Relaxed structures: SiGe

In SiGe, one Si atom in 18 (site 4 of 6) was replaced by B, P or In. All runs used one cell of 36 atoms, in which the atoms and the lattice relaxed.

SiGe (P3m1), relaxed in PBEsol (GPAW):
{"group": "P3m1", "cell": {"a": 3.912, "c": 19.398}, "sites": [["Ge", "1b", "1/3", "2/3", 0.1846], ["Ge", "1b", "1/3", "2/3", 0.3121], ["Ge", "1b", "1/3", "2/3", 0.5233], ["Ge", "1b", "1/3", "2/3", 0.6503], ["Ge", "1c", "2/3", "1/3", 0.0183], ["Ge", "1c", "2/3", "1/3", 0.4783], ["Si", "1b", "1/3", "2/3", 0.8539], ["Si", "1b", "1/3", "2/3", 0.976], ["Si", "1c", "2/3", "1/3", 0.1429], ["Si", "1c", "2/3", "1/3", 0.3538], ["Si", "1c", "2/3", "1/3", 0.6923], ["Si", "1c", "2/3", "1/3", 0.8143]]}

B substituting for Si (site 4 of 6) in SiGe (P3m1), 1 in 18, relaxed in PBEsol (GPAW):
{"group": "P31m", "cell": {"a": 6.714, "c": 19.278}, "sites": [["B", "1a", 0, 0, 0.3062], ["Ge", "1a", 0, 0, 0.5232], ["Ge", "1a", 0, 0, 0.9816], ["Ge", "2b", "1/3", "2/3", 0.5177], ["Ge", "2b", "1/3", "2/3", 0.9844], ["Ge", "3c", 0, 0.6643, 0.6875], ["Ge", "3c", 0, 0.6649, 0.8154], ["Ge", "3c", 0, 0.6723, 0.4709], ["Ge", "3c", 0, 0.7017, 0.3434], ["Si", "1a", 0, 0, 0.1995], ["Si", "1a", 0, 0, 0.647], ["Si", "1a", 0, 0, 0.8569], ["Si", "2b", "1/3", "2/3", 0.1874], ["Si", "2b", "1/3", "2/3", 0.3095], ["Si", "2b", "1/3", "2/3", 0.6429], ["Si", "2b", "1/3", "2/3", 0.8593], ["Si", "3c", 0, 0.6696, 0.0274], ["Si", "3c", 0, 0.6732, 0.1498]]}

P substituting for Si (site 4 of 6) in SiGe (P3m1), 1 in 18, spin-polarized, relaxed in PBEsol (GPAW):
{"group": "P31m", "cell": {"a": 6.783, "c": 19.329}, "sites": [["Ge", "1a", 0, 0, 0.5228], ["Ge", "1a", 0, 0, 0.9819], ["Ge", "2b", "1/3", "2/3", 0.5206], ["Ge", "2b", "1/3", "2/3", 0.9833], ["Ge", "3c", 0, 0.6656, 0.6878], ["Ge", "3c", 0, 0.6659, 0.8159], ["Ge", "3c", 0, 0.6661, 0.3489], ["Ge", "3c", 0, 0.669, 0.4766], ["P", "1a", 0, 0, 0.3068], ["Si", "1a", 0, 0, 0.1861], ["Si", "1a", 0, 0, 0.6474], ["Si", "1a", 0, 0, 0.8568], ["Si", "2b", "1/3", "2/3", 0.1842], ["Si", "2b", "1/3", "2/3", 0.3053], ["Si", "2b", "1/3", "2/3", 0.6456], ["Si", "2b", "1/3", "2/3", 0.858], ["Si", "3c", 0, 0.667, 0.1472], ["Si", "3c", 0, 0.6683, 0.0249]]}

In substituting for Si (site 4 of 6) in SiGe (P3m1), 1 in 18, relaxed in PBEsol (GPAW):
{"group": "P31m", "cell": {"a": 6.794, "c": 19.555}, "sites": [["Ge", "1a", 0, 0, 0.5204], ["Ge", "1a", 0, 0, 0.9825], ["Ge", "2b", "1/3", "2/3", 0.5261], ["Ge", "2b", "1/3", "2/3", 0.9792], ["Ge", "3c", 0, 0.6469, 0.3535], ["Ge", "3c", 0, 0.6603, 0.478], ["Ge", "3c", 0, 0.6687, 0.8154], ["Ge", "3c", 0, 0.6693, 0.6891], ["In", "1a", 0, 0, 0.306], ["Si", "1a", 0, 0, 0.177], ["Si", "1a", 0, 0, 0.6447], ["Si", "1a", 0, 0, 0.8586], ["Si", "2b", "1/3", "2/3", 0.1853], ["Si", "2b", "1/3", "2/3", 0.3073], ["Si", "2b", "1/3", "2/3", 0.6489], ["Si", "2b", "1/3", "2/3", 0.8558], ["Si", "3c", 0, 0.663, 0.0224], ["Si", "3c", 0, 0.6642, 0.1435]]}
